Ba2Cl5 (Ibam)

Ba2Cl5 was modelled from Ba2F5 (Ibam) by replacing F by Cl.

We optimised the atoms and lattice with plane-wave r2SCAN, keeping the symmetry. For comparison we relaxed it with the hybrid HSE06, PBEsol and the machine-learned potential PET-MAD-S 1.6.

Computing times, on virtual CPUs of a shared AMD EPYC server
Method | k-points | One run
r2SCAN | 6×6×6 | 3 min on 1 CPU
PBEsol | 6×6×6 | 96 s on 1 CPU
HSE06 | 6×6×6 | 1.7 min on 12 CPUs
PET-MAD-S 1.6 | n/a | under 1 s on 1 CPU
One run is the wall time to compute the 14-atom cell from scratch, at fixed geometry with those k-points, plus any analysis of its bands, orbitals and charges, which differs between methods.

A machine-learned potential finds that this structure, once disturbed, distorts and gains at least 13 meV per atom. HSE06 tends to make a metal's bands too wide and its moments too large, so a GGA is often nearer to measurement. The density of states is a broadened average over interpolated bands, and can be 20% or more from the value at the Fermi level itself.

Property | r2SCAN | HSE06 | PBEsol | PET-MAD-S 1.6
Formation energy (eV/atom) | −2.470 | −2.237 | −2.232 | −2.521
Volume per atom (Å³) | 28.29 | 28.48 | 26.88 | 28.31
Bulk modulus (GPa) | n/a | n/a | 36 | 34
Density of states within 0.4 eV of E_F (states/eV per atom) | 0.22 | 0.18 | 0.21 | n/a
Shear modulus (GPa) | n/a | n/a | 17 | 18
Debye temperature from elasticity (K) | n/a | n/a | 232 | 239
Highest phonon at Γ (cm⁻¹) | 217 | n/a | 221 | 236

It has no band gap in r2SCAN, and the states at the Fermi level are mainly Cl p. It has none in HSE06 either.

At 0 K, r2SCAN finds no imaginary vibration at the zone centre.

data_Ba2Cl5
_symmetry_space_group_name_H-M 'Ibam'
_symmetry_Int_Tables_number 72
_cell_length_a 8.257
_cell_length_b 16.2
_cell_length_c 5.922
_cell_angle_alpha 90
_cell_angle_beta 90
_cell_angle_gamma 90
loop_
_atom_site_label
_atom_site_fract_x
_atom_site_fract_y
_atom_site_fract_z
Cl1 0 0 0.25
Cl2 0 0.2325 0.25
Cl3 0.145 0.4218 0
Ba1 0.2714 0.1164 0